Monoclinic Sr2Ca2SnPb3Te8 from first principles

Sr2Ca2SnPb3Te8 was built from SrCaSn2Te4 (P2/m) by replacing 75% of the Sn by Pb in an ordered pattern.

How was it computed?
The geometry is from HSE06 (VASP, 450 eV cutoff) under symmetry constraints. Values from r2SCAN (VASP) and the machine-learned potential PET-OMAD-S follow a separate relaxation.

Computing times, on virtual CPUs of a shared Intel Xeon server
Method | k-points | One run
HSE06 (VASP) | 2×2×2 | 6.6 min on 16 CPUs
r2SCAN (VASP) | 4×4×4 | 3.3 min on 16 CPUs
PET-OMAD-S | n/a | under 1 s on 1 CPU
One run is the wall time to compute the 16-atom cell from scratch, at fixed geometry with those k-points, plus any analysis of its bands, orbitals and charges, which differs between methods. Semilocal runs correct the energies, forces and stresses of HSE06 (VASP) for a coarse k-mesh, and a single run's time leaves them out.

Spin-orbit coupling is left out of the properties listed below, though the crystal holds Pb and Te. The HSE06 k-mesh is coarse, which can put its gap about 0.05 eV off.

Where are the atoms?
{"space_group": "C2/m (No. 12)", "abc_angstrom": [15.967, 9.214, 9.256], "angles": [90, 125.14, 90], "sites": [["Ca", "4e", 0.25, 0.25, 0], ["Sr", "2a", 0, 0, 0], ["Sr", "2b", 0, 0.5, 0], ["Pb", "4f", 0.25, 0.25, 0.5], ["Pb", "2c", 0, 0, 0.5], ["Sn", "2d", 0, 0.5, 0.5], ["Te", "4i", 0.7522, 0, 0.2475], ["Te", "4i", 0.2545, 0, 0.2497], ["Te", "8j", 0.4973, 0.2476, 0.2534]]}

What does the calculation predict?
Method | Band gap (eV) | Formation energy (eV/atom) | Volume per atom (Å³) | Bulk modulus (GPa)
HSE06 | 1.86 | −1.123 | 34.80 | n/a
r2SCAN | 1.68 | −1.182 | 35.04 | n/a
PET-OMAD-S | n/a | −0.981 | 33.68 | 39

In HSE06 the gap is direct in this ordered cell; the valence edge is mainly Te p; the conduction edge is mainly Pb p and Te s.

What is known of its stability?
At 0 K, PET-OMAD-S finds no imaginary vibration at the zone centre.